Relaxed structures: HgO

A uniaxial stress strained HgO along [1-100]. Positive strain is tensile. The atoms and the rest of the lattice relaxed, so that the only stress is the imposed one.

HgO (P3221), relaxed in PBEsol+D3(BJ)-ATM (our DFT code):
{"group": "P3_221", "cell": {"a": 3.545, "c": 8.644}, "sites": [["Hg", "3a", 0, 0.2474, "1/3"], ["O", "3b", 0, 0.5317, "5/6"]]}

HgO (P3221), relaxed in PBE+D3 (SIESTA):
{"group": "P3_221", "cell": {"a": 3.595, "c": 8.571}, "sites": [["Hg", "3a", 0, 0.2884, "1/3"], ["O", "3b", 0, 0.4895, "5/6"]]}

HgO (P3221), -0.75% uniaxial strain along [1-100], relaxed in PBE+D3(BJ) (VASP) (doubtful):
{"group": "C2", "cell": {"a": 6.273, "b": 3.657, "c": 8.831, "beta": 90.13}, "sites": [["Hg", "2a", 0, 0.756, 0], ["Hg", "4c", 0.1222, 0.122, 0.6667], ["O", "2b", 0, 0.4618, 0.5], ["O", "4c", 0.2316, 0.7691, 0.8332]]}

HgO (P3221), -0.75% uniaxial strain along [1-100], relaxed in PBEsol+D3(BJ)-ATM (our DFT code):
{"group": "C2", "cell": {"a": 6.094, "b": 3.553, "c": 8.669, "beta": 90.19}, "sites": [["Hg", "2a", 0, 0.753, 0], ["Hg", "4c", 0.1236, 0.1236, 0.6667], ["O", "2b", 0, 0.4679, 0.5], ["O", "4c", 0.2344, 0.766, 0.8332]]}

HgO (P3221), -0.75% uniaxial strain along [1-100], relaxed in r2SCAN+D3(BJ)-ATM (our DFT code):
{"group": "C2", "cell": {"a": 6.191, "b": 3.611, "c": 8.799, "beta": 90.19}, "sites": [["Hg", "2a", 0, 0.7649, 0], ["Hg", "4c", 0.1177, 0.1176, 0.6667], ["O", "2b", 0, 0.4528, 0.5], ["O", "4c", 0.2269, 0.7735, 0.8332]]}

HgO (P3221), -0.75% uniaxial strain along [1-100], relaxed in PBE+D3 (SIESTA):
{"group": "C2", "cell": {"a": 6.177, "b": 3.599, "c": 8.596, "beta": 90.08}, "sites": [["Hg", "2a", 0, 0.7107, 0], ["Hg", "4c", 0.1445, 0.1444, 0.6667], ["O", "2b", 0, 0.511, 0.5], ["O", "4c", 0.2438, 0.2447, 0.167]]}

HgO (P3221), +0.75% uniaxial strain along [1-100], relaxed in PBE+D3(BJ) (VASP) (doubtful):
{"group": "C2", "cell": {"a": 6.368, "b": 3.641, "c": 8.796, "beta": 90.16}, "sites": [["Hg", "2a", 0, 0.2441, 0], ["Hg", "4c", 0.1219, 0.878, 0.3334], ["O", "2b", 0, 0.5381, 0.5], ["O", "4c", 0.2304, 0.2309, 0.1665]]}

HgO (P3221), +0.75% uniaxial strain along [1-100], relaxed in PBEsol+D3(BJ)-ATM (our DFT code):
{"group": "C2", "cell": {"a": 6.186, "b": 3.537, "c": 8.624, "beta": 90.16}, "sites": [["Hg", "2a", 0, 0.2478, 0], ["Hg", "4c", 0.1236, 0.8761, 0.3334], ["O", "2b", 0, 0.5313, 0.5], ["O", "4c", 0.2336, 0.2344, 0.1666]]}

HgO (P3221), +0.75% uniaxial strain along [1-100], relaxed in r2SCAN+D3(BJ)-ATM (our DFT code):
{"group": "C2", "cell": {"a": 6.285, "b": 3.593, "c": 8.763, "beta": 90.19}, "sites": [["Hg", "2a", 0, 0.2356, 0], ["Hg", "4c", 0.1177, 0.8824, 0.3334], ["O", "2b", 0, 0.5469, 0.5], ["O", "4c", 0.2263, 0.2263, 0.1665]]}

HgO (P3221), +0.75% uniaxial strain along [1-100], relaxed in PBE+D3 (SIESTA):
{"group": "C2", "cell": {"a": 6.271, "b": 3.585, "c": 8.552, "beta": 90.1}, "sites": [["Hg", "2a", 0, 0.2878, 0], ["Hg", "4c", 0.144, 0.8558, 0.3334], ["O", "2b", 0, 0.4895, 0.5], ["O", "4c", 0.2457, 0.7555, 0.8336]]}

HgO (P3221), +1.5% uniaxial strain along [1-100], relaxed in PBE+D3(BJ) (VASP) (doubtful):
{"group": "C2", "cell": {"a": 6.415, "b": 3.632, "c": 8.781, "beta": 90.29}, "sites": [["Hg", "2a", 0, 0.2442, 0], ["Hg", "4c", 0.1216, 0.8779, 0.3335], ["O", "2b", 0, 0.5375, 0.5], ["O", "4c", 0.2295, 0.2313, 0.1665]]}

HgO (P3221), +1.5% uniaxial strain along [1-100], relaxed in PBEsol+D3(BJ)-ATM (our DFT code):
{"group": "C2", "cell": {"a": 6.232, "b": 3.529, "c": 8.603, "beta": 90.32}, "sites": [["Hg", "2a", 0, 0.2481, 0], ["Hg", "4c", 0.1236, 0.8759, 0.3335], ["O", "2b", 0, 0.5309, 0.5], ["O", "4c", 0.2332, 0.2346, 0.1664]]}

HgO (P3221), +1.5% uniaxial strain along [1-100], relaxed in r2SCAN+D3(BJ)-ATM (our DFT code):
{"group": "C2", "cell": {"a": 6.332, "b": 3.585, "c": 8.745, "beta": 90.33}, "sites": [["Hg", "2a", 0, 0.2359, 0], ["Hg", "4c", 0.1176, 0.8822, 0.3335], ["O", "2b", 0, 0.5463, 0.5], ["O", "4c", 0.2257, 0.2267, 0.1664]]}

HgO (P3221), +1.5% uniaxial strain along [1-100], relaxed in PBE+D3 (SIESTA):
{"group": "C2", "cell": {"a": 6.317, "b": 3.578, "c": 8.535, "beta": 90.18}, "sites": [["Hg", "2a", 0, 0.2868, 0], ["Hg", "4c", 0.1436, 0.8561, 0.3334], ["O", "2b", 0, 0.4901, 0.5], ["O", "4c", 0.2468, 0.7554, 0.8338]]}

HgO (P3221), +1.5% uniaxial strain along [1-100], other dimensions held, relaxed in PBE+D3(BJ) (VASP) (doubtful):
{"group": "C2", "cell": {"a": 6.415, "b": 3.649, "c": 8.813, "beta": 90.0}, "sites": [["Hg", "2a", 0, 0.7587, 0], ["Hg", "4c", 0.1203, 0.1207, 0.6667], ["O", "2b", 0, 0.4591, 0.5], ["O", "4c", 0.2279, 0.7704, 0.8338]]}

HgO (P3221), +1.5% uniaxial strain along [1-100], other dimensions held, relaxed in PBEsol+D3(BJ)-ATM (our DFT code):
{"group": "C2", "cell": {"a": 6.232, "b": 3.545, "c": 8.646, "beta": 90.0}, "sites": [["Hg", "2a", 0, 0.7554, 0], ["Hg", "4c", 0.122, 0.1223, 0.6668], ["O", "2b", 0, 0.4649, 0.5], ["O", "4c", 0.2312, 0.7675, 0.834]]}

HgO (P3221), +1.5% uniaxial strain along [1-100], other dimensions held, relaxed in r2SCAN+D3(BJ)-ATM (our DFT code):
{"group": "C2", "cell": {"a": 6.332, "b": 3.602, "c": 8.78, "beta": 90.0}, "sites": [["Hg", "2a", 0, 0.767, 0], ["Hg", "4c", 0.1162, 0.1165, 0.6668], ["O", "2b", 0, 0.4502, 0.5], ["O", "4c", 0.2238, 0.775, 0.8339]]}

HgO (P3221), +1.5% uniaxial strain along [1-100], other dimensions held, relaxed in PBE+D3 (SIESTA):
{"group": "C2", "cell": {"a": 6.317, "b": 3.593, "c": 8.57, "beta": 90.0}, "sites": [["Hg", "2a", 0, 0.7157, 0], ["Hg", "4c", 0.1423, 0.1425, 0.6667], ["O", "2b", 0, 0.5061, 0.5], ["O", "4c", 0.2485, 0.2466, 0.1661]]}
